Relaxed structures: Hf2Nb2CN3

The amount of O in strained Hf2Nb2CN3 was varied, by putting it in place of one N atom (site 1 of 3) in cells of 32 and 16 atoms. In each cell the atoms and the lattice normal to the strained plane relaxed.

Hf2Nb2CN3 (Pm), under -0.75% of biaxial strain in the (001) plane ({0001} on the underlying hexagonal axes), relaxed in PBEsol (VASP):
{"group": "Pm", "cell": {"a": 5.434, "b": 3.126, "c": 5.503, "beta": 109.46}, "sites": [["C", "1b", 0.4997, 0.5, 0.9954], ["Hf", "1a", 0.252, 0, 0.7502], ["Hf", "1b", 0.7487, 0.5, 0.7566], ["N", "1a", 0.001, 0, 0.0016], ["N", "1a", 0.5029, 0, 0.5072], ["N", "1b", 0.9976, 0.5, 0.4977], ["Nb", "1a", 0.7307, 0, 0.2445], ["Nb", "1b", 0.2674, 0.5, 0.2468]]}

Hf2Nb2CN3 (Pm), under -0.75% of biaxial strain in the (001) plane ({0001} on the underlying hexagonal axes), relaxed in r2SCAN (VASP):
{"group": "Pm", "cell": {"a": 5.434, "b": 3.126, "c": 5.592, "beta": 109.56}, "sites": [["C", "1b", 0.4989, 0.5, 0.9884], ["Hf", "1a", 0.2508, 0, 0.7488], ["Hf", "1b", 0.7499, 0.5, 0.7593], ["N", "1a", 0.0017, 0, 0.9995], ["N", "1a", 0.5038, 0, 0.514], ["N", "1b", 0.9965, 0.5, 0.4999], ["Nb", "1a", 0.7215, 0, 0.2435], ["Nb", "1b", 0.2769, 0.5, 0.2466]]}

O substituting for N (site 1 of 3) in Hf2Nb2CN3 (Pm), under -0.75% of biaxial strain in the (001) plane ({0001} on the underlying hexagonal axes), 8.33% O, relaxed in PBEsol (VASP):
32
Lattice="-3.6009 0 -5.2005 5.4337 6.2526 0.0046 5.4337 -6.2526 0.0046" pbc="T T T"
N 1.847 0 -5.173
Nb 2.866 -4.59 -3.859
Nb 5.358 -3.13 -3.923
Nb 2.827 -1.618 -3.904
Nb -0.088 0 -3.924
Nb 5.289 0 -3.868
Nb 2.827 1.618 -3.904
Nb 5.358 3.13 -3.923
Nb 2.866 4.59 -3.859
N 0.906 -1.562 -2.602
N 6.349 -1.56 -2.619
N 3.617 0 -2.569
N 9.046 0 -2.578
N 0.906 1.562 -2.602
N 6.349 1.56 -2.619
N 3.653 -3.102 -2.529
N 3.653 3.102 -2.529
Hf 4.493 -4.658 -1.32
Hf 7.251 -3.128 -1.286
Hf 1.877 0 -1.347
Hf 7.263 0 -1.298
Hf 7.251 3.128 -1.286
Hf 4.493 4.658 -1.32
Hf 4.528 -1.57 -1.249
Hf 4.528 1.57 -1.249
N 5.423 -3.146 0.005
C 2.715 -1.559 -0.025
C 8.165 -1.56 -0.016
O 0.014 0 -0.038
C 2.715 1.559 -0.025
C 8.165 1.56 -0.016
N 5.423 3.146 0.005

O substituting for N (site 1 of 3) in Hf2Nb2CN3 (Pm), under -0.75% of biaxial strain in the (001) plane ({0001} on the underlying hexagonal axes), 16.7% O, relaxed in PBEsol (VASP):
16
Lattice="0 6.2526 0 5.4337 -3.1263 0.0106 -3.6067 0 -5.2104" pbc="T T T"
Nb -0.058 0 -3.95
Nb -2.592 1.676 -3.871
Nb -0.143 3.126 -3.878
Nb -2.592 4.576 -3.871
N 0.91 -1.567 -2.614
N 0.91 1.567 -2.614
N 3.622 3.126 -2.595
N 3.643 0 -2.508
Hf 4.504 -1.54 -1.297
Hf 1.847 0 -1.319
Hf 4.504 1.54 -1.297
Hf 1.831 3.126 -1.302
C 2.72 -1.566 -0.016
O 0.006 0 -0.013
C 2.72 1.566 -0.016
N -0.002 3.126 -0.015

O substituting for N (site 1 of 3) in Hf2Nb2CN3 (Pm), under -0.75% of biaxial strain in the (001) plane ({0001} on the underlying hexagonal axes), 16.7% O, relaxed in r2SCAN (VASP):
16
Lattice="0 6.2526 0 5.4336 -3.1263 -0.0004 -3.5961 0 -5.2834" pbc="T T T"
Nb -0.107 0 -4.03
Nb -2.543 1.67 -3.932
Nb -0.162 3.126 -3.941
Nb -2.543 4.582 -3.932
N 0.907 1.562 -2.64
N 3.632 3.126 -2.602
N 0.907 4.691 -2.64
N 3.644 0 -2.521
Hf 1.843 0 -1.351
Hf 4.505 -1.535 -1.314
Hf 4.505 1.535 -1.314
Hf 1.838 3.126 -1.318
C 2.727 -1.569 -0.053
C 2.727 1.569 -0.053
O 0.012 0 -0.044
N 0 3.126 -0.018
